Relaxed structures from a DFT study of Sn on B's site in BAs (F-43m)

They can include metastable forms, forms that only their symmetry keeps from distorting, and reference structures, such as a clean host or a free molecule. Many lattices were held, and may come from another functional.

A supercell with the defect (32 As, 31 B and 1 Sn atoms, charge +1), relaxed in r2SCAN:
64
Lattice="0 9.573 0 -9.573 0 0 0 0 9.573" pbc="T T T"
B -4.787 0 0
Sn 0 0 -0.001
B -2.449 2.449 0.003
B -4.787 4.787 0
B 0 4.787 0
B -7.124 7.124 0.003
As -3.597 1.196 1.196
As -5.953 3.62 1.196
As -1.196 3.597 1.196
As -8.377 5.976 1.196
As -3.62 5.953 1.196
As -5.976 8.377 1.196
As -8.176 1.397 1.397
As -1.397 8.176 1.397
B -2.449 0.003 2.449
B -4.783 2.396 2.395
B -0.003 2.449 2.449
B -7.177 4.79 2.395
B -2.396 4.783 2.395
B -9.57 7.124 2.449
B -4.791 7.177 2.395
B -7.124 9.57 2.449
As -5.953 1.196 3.62
As -1.196 1.196 3.597
As -8.377 3.62 3.62
As -3.59 3.59 3.589
As -5.983 5.983 3.589
As -1.196 5.953 3.62
As -8.377 8.377 3.597
As -3.62 8.377 3.62
B -4.787 0 4.786
B 0 0 4.786
B -7.177 2.396 4.79
B -2.396 2.396 4.782
B -4.787 4.787 4.786
B 0 4.787 4.786
B -7.177 7.177 4.782
B -2.396 7.177 4.79
As -8.377 1.196 5.976
As -3.62 1.196 5.953
As -5.983 3.59 5.983
As -1.196 3.62 5.953
As -8.377 5.953 5.953
As -3.59 5.983 5.983
As -5.953 8.377 5.953
As -1.196 8.377 5.976
B -7.124 0.003 7.124
B -9.57 2.449 7.124
B -0.003 7.124 7.123
B -2.449 9.57 7.123
B -4.791 2.396 7.177
B -7.177 4.783 7.177
B -2.396 4.791 7.177
B -4.783 7.177 7.177
As -1.398 1.398 8.175
As -8.175 8.175 8.175
As -5.976 1.196 8.377
As -8.377 3.597 8.377
As -3.62 3.62 8.377
As -5.953 5.953 8.377
As -1.196 5.976 8.377
As -3.597 8.377 8.377
B -7.124 2.449 9.57
B -2.449 7.124 9.57

A supercell with the defect (108 As, 107 B and 1 Sn atoms, charge +1), relaxed in r2SCAN:
216
Lattice="0 14.3596 0 -14.3596 0 0 0 0 14.3596" pbc="T T T"
B -2.459 2.459 0
B -4.813 4.813 0.001
B -9.546 9.546 0.001
B -11.9 11.9 0
Sn -0.002 14.357 0.001
As -8.371 1.199 1.198
As -3.605 1.196 1.195
As -10.723 3.636 1.197
As -5.988 3.595 1.197
As -1.197 3.604 1.195
As -13.16 5.988 1.198
As -8.365 5.994 1.197
As -3.596 5.987 1.197
As -10.764 8.371 1.197
As -5.995 8.364 1.197
As -1.2 8.37 1.198
As -3.638 10.721 1.199
As -13.163 10.754 1.195
As -8.372 10.763 1.197
As -10.755 13.162 1.195
As -5.989 13.159 1.198
As -12.955 1.404 1.4
As -1.407 12.952 1.406
B -7.18 0 2.395
B -9.56 2.399 2.397
B -4.792 2.397 2.395
B -11.96 4.799 2.397
B -7.179 4.79 2.395
B -2.397 4.791 2.395
B -9.569 7.18 2.395
B -4.79 7.178 2.395
B 0 7.179 2.395
B -11.962 9.567 2.395
B -7.181 9.569 2.395
B -2.399 9.559 2.397
B -9.568 11.962 2.395
B -4.8 11.96 2.397
B -2.459 0.001 2.458
B -0.002 2.459 2.457
B -14.358 11.9 2.458
B -11.9 14.357 2.457
As -10.723 1.198 3.635
As -5.988 1.197 3.594
As -1.197 1.196 3.603
As -13.161 3.636 3.635
As -8.37 3.595 3.594
As -3.592 3.59 3.59
As -10.764 5.989 3.594
As -5.984 5.982 3.591
As -1.199 5.987 3.594
As -13.162 8.371 3.594
As -8.377 8.375 3.591
As -3.596 8.369 3.595
As -1.2 10.721 3.636
As -10.769 10.767 3.59
As -5.99 10.763 3.595
As -13.163 13.162 3.603
As -8.372 13.16 3.594
As -3.638 13.159 3.636
B -4.813 0.002 4.812
B 0 0 4.795
B -11.96 2.399 4.798
B -7.179 2.396 4.788
B -2.397 2.397 4.79
B -9.571 4.788 4.787
B -4.787 4.787 4.786
B -0.003 4.813 4.811
B -11.963 7.18 4.788
B -7.18 7.179 4.786
B -2.397 7.178 4.789
B -14.357 9.546 4.812
B -9.572 9.572 4.786
B -4.789 9.57 4.787
B -11.962 11.962 4.79
B -7.181 11.963 4.789
B -2.399 11.96 4.798
B -9.546 14.356 4.811
As -13.16 1.199 5.987
As -8.365 1.198 5.993
As -3.596 1.197 5.987
As -10.764 3.595 5.988
As -5.983 3.592 5.982
As -1.199 3.595 5.987
As -13.161 5.994 5.993
As -8.375 5.984 5.983
As -3.593 5.982 5.982
As -10.767 8.376 5.982
As -5.985 8.374 5.983
As -1.199 8.364 5.993
As -13.162 10.763 5.987
As -8.377 10.766 5.982
As -3.596 10.763 5.989
As -10.764 13.16 5.987
As -5.995 13.16 5.993
As -1.2 13.159 5.987
B -11.963 0 7.178
B -7.18 0 7.178
B -2.396 0 7.178
B -9.569 2.396 7.179
B -4.79 2.397 7.177
B 0 2.396 7.178
B -11.963 4.79 7.179
B -7.179 4.788 7.178
B -2.396 4.79 7.177
B -9.571 7.18 7.178
B -4.788 7.179 7.178
B 0 7.179 7.178
B -11.962 9.569 7.177
B -7.18 9.571 7.178
B -2.396 9.569 7.179
B -9.569 11.963 7.177
B -4.79 11.963 7.179
B 0 11.963 7.178
As -10.764 1.198 8.37
As -5.994 1.198 8.364
As -1.199 1.199 8.369
As -13.161 3.595 8.37
As -8.376 3.592 8.374
As -3.596 3.595 8.369
As -10.767 5.983 8.374
As -5.985 5.984 8.373
As -1.199 5.994 8.364
As -13.161 8.365 8.364
As -8.375 8.374 8.373
As -3.593 8.375 8.375
As -10.764 10.763 8.369
As -5.984 10.766 8.375
As -1.198 10.764 8.37
As -13.16 13.16 8.369
As -8.365 13.16 8.364
As -3.595 13.161 8.37
B -9.546 0.003 9.545
B -14.356 4.813 9.545
B -0.002 9.546 9.545
B -4.813 14.357 9.545
B 0 0 9.56
B -11.962 2.397 9.565
B -7.18 2.397 9.567
B -2.399 2.399 9.558
B -9.571 4.788 9.569
B -4.788 4.789 9.569
B -11.962 7.179 9.567
B -7.179 7.18 9.569
B -2.396 7.181 9.567
B -9.57 9.571 9.569
B -4.787 9.572 9.57
B -11.96 11.96 9.558
B -7.178 11.963 9.567
B -2.397 11.962 9.566
As -3.637 1.199 10.721
As -1.199 3.636 10.721
As -13.16 10.722 10.721
As -10.723 13.16 10.721
As -13.162 1.197 10.752
As -8.371 1.198 10.763
As -10.768 3.591 10.766
As -5.99 3.595 10.762
As -13.161 5.988 10.763
As -8.376 5.983 10.765
As -3.596 5.989 10.762
As -10.764 8.369 10.762
As -5.983 8.376 10.765
As -1.198 8.371 10.763
As -8.37 10.763 10.762
As -3.592 10.767 10.767
As -5.988 13.161 10.763
As -1.197 13.162 10.753
B -11.9 0.004 11.899
B -14.355 2.459 11.899
B -0.002 11.9 11.899
B -2.459 14.357 11.899
B -7.179 0 11.961
B -9.567 2.398 11.96
B -4.8 2.399 11.959
B -11.961 4.792 11.96
B -7.18 4.79 11.961
B -2.399 4.799 11.959
B -9.569 7.179 11.961
B -4.79 7.181 11.961
B 0 7.18 11.961
B -11.96 9.559 11.959
B -7.178 9.569 11.961
B -2.397 9.568 11.96
B -9.56 11.96 11.959
B -4.791 11.962 11.96
As -1.402 1.404 12.954
As -12.955 12.957 12.954
As -10.754 1.197 13.16
As -5.989 1.199 13.159
As -13.162 3.605 13.16
As -8.371 3.595 13.159
As -3.637 3.636 13.159
As -10.764 5.988 13.159
As -5.994 5.994 13.16
As -1.199 5.988 13.159
As -13.161 8.37 13.159
As -8.365 8.365 13.16
As -3.595 8.371 13.16
As -10.723 10.722 13.159
As -5.988 10.764 13.16
As -1.197 10.754 13.161
As -8.371 13.16 13.159
As -3.605 13.162 13.161
B -9.562 0 14.357
B -4.797 0 14.358
B -7.179 2.396 14.357
B -11.9 2.459 14.353
B -9.546 4.813 14.355
B 0 4.797 14.357
B -11.963 7.18 14.357
B -7.18 7.179 14.358
B -2.396 7.179 14.358
B -4.813 9.546 14.355
B 0 9.562 14.358
B -2.459 11.9 14.356
B -7.18 11.963 14.358

A supercell with the defect (32 As, 31 B and 1 Sn atoms, charge +1), relaxed in HSE06 with r2SCAN's correction to the forces for the k-mesh:
64
Lattice="0 9.5368 0 -9.5368 0 0 0 0 9.5368" pbc="T T T"
As -3.585 1.189 1.186
As -5.931 3.604 1.187
As -1.192 3.58 1.187
As -3.607 5.928 1.187
As -8.346 5.95 1.186
As -5.954 8.342 1.187
As -8.144 1.391 1.39
As -1.394 8.141 1.389
B -2.439 0.004 2.433
B -4.763 2.386 2.38
B -0.003 2.439 2.433
B -7.149 4.771 2.379
B -2.385 4.764 2.379
B -9.531 7.096 2.433
B -4.771 7.15 2.379
B -7.096 9.532 2.433
As -5.931 1.189 3.601
As -1.192 1.189 3.579
As -8.346 3.604 3.601
As -3.577 3.574 3.572
As -1.193 5.928 3.601
As -5.961 5.958 3.572
As -8.346 8.343 3.579
As -3.607 8.342 3.601
B -9.536 -0.001 4.761
B -4.767 -0.001 4.761
B -7.149 2.386 4.765
B -2.386 2.386 4.758
B -9.536 4.768 4.761
B -4.767 4.768 4.762
B -7.149 7.15 4.758
B -2.385 7.15 4.765
As -8.346 1.188 5.948
As -3.608 1.189 5.925
As -1.193 3.604 5.925
As -8.346 5.927 5.925
As -5.931 8.342 5.925
As -1.192 8.343 5.948
As -5.961 3.574 5.956
As -3.577 5.958 5.956
B -7.096 0.003 7.09
B -9.532 2.439 7.09
B -4.771 2.385 7.144
B -7.15 4.764 7.144
B -2.385 4.771 7.143
B -4.764 7.15 7.144
B -0.003 7.096 7.09
B -2.439 9.532 7.09
As -1.395 1.391 8.138
As -8.144 8.14 8.138
As -5.955 1.188 8.341
As -8.346 3.58 8.341
As -3.607 3.604 8.34
As -5.931 5.928 8.34
As -1.192 5.95 8.341
As -3.584 8.343 8.341
Sn -9.535 0 9.529
B -7.096 2.439 9.527
B -2.439 2.439 9.534
B -9.536 4.767 9.53
B -4.767 4.768 9.529
B -7.096 7.096 9.534
B -2.438 7.096 9.526
B -4.768 9.536 9.53

A supercell with the defect (32 As, 31 B and 1 Sn atoms, charge +1), relaxed in PBEsol with r2SCAN's correction to the forces for the k-mesh:
64
Lattice="0 9.5552 0 -9.5552 0 0 0 0 9.5552" pbc="T T T"
As -3.591 1.191 1.188
As -5.942 3.611 1.189
As -1.195 3.587 1.189
As -3.615 5.939 1.19
As -8.363 5.962 1.188
As -5.966 8.359 1.189
As -8.155 1.398 1.395
As -1.402 8.152 1.397
B -2.444 0.005 2.438
B -4.773 2.39 2.384
B -0.004 2.444 2.438
B -7.163 4.78 2.384
B -2.39 4.773 2.384
B -9.549 7.11 2.438
B -4.78 7.163 2.384
B -7.109 9.549 2.438
As -5.942 1.192 3.608
As -1.194 1.191 3.585
As -8.362 3.611 3.609
As -3.584 3.58 3.578
As -1.196 5.939 3.608
As -5.973 5.969 3.578
As -8.362 8.359 3.585
As -3.615 8.358 3.609
B -9.554 -0.001 4.771
B -4.777 -0.001 4.77
B -7.163 2.39 4.774
B -2.39 2.39 4.767
B -4.777 4.777 4.771
B 0.001 4.777 4.77
B -7.163 7.163 4.767
B -2.39 7.163 4.774
As -3.615 1.192 5.937
As -1.195 3.611 5.936
As -8.362 5.939 5.937
As -5.942 8.358 5.936
As -8.362 1.191 5.96
As -5.973 3.58 5.967
As -3.584 5.969 5.967
As -1.195 8.359 5.96
B -7.109 0.005 7.103
B -9.548 2.444 7.103
B -0.004 7.11 7.104
B -2.444 9.549 7.104
B -4.78 2.39 7.157
B -7.163 4.774 7.157
B -2.39 4.78 7.158
B -4.773 7.164 7.158
As -1.4 1.398 8.15
As -8.156 8.153 8.15
As -5.966 1.191 8.356
As -8.362 3.588 8.356
As -3.614 3.611 8.356
As -5.943 5.939 8.356
As -1.194 5.962 8.357
As -3.591 8.359 8.357
B -4.777 -0.001 9.548
B -7.109 2.444 9.542
B -9.554 4.776 9.548
B -4.777 4.777 9.548
B -2.443 7.11 9.543
Sn 0 9.554 9.549
B -2.444 2.444 9.554
B -7.11 7.11 9.554
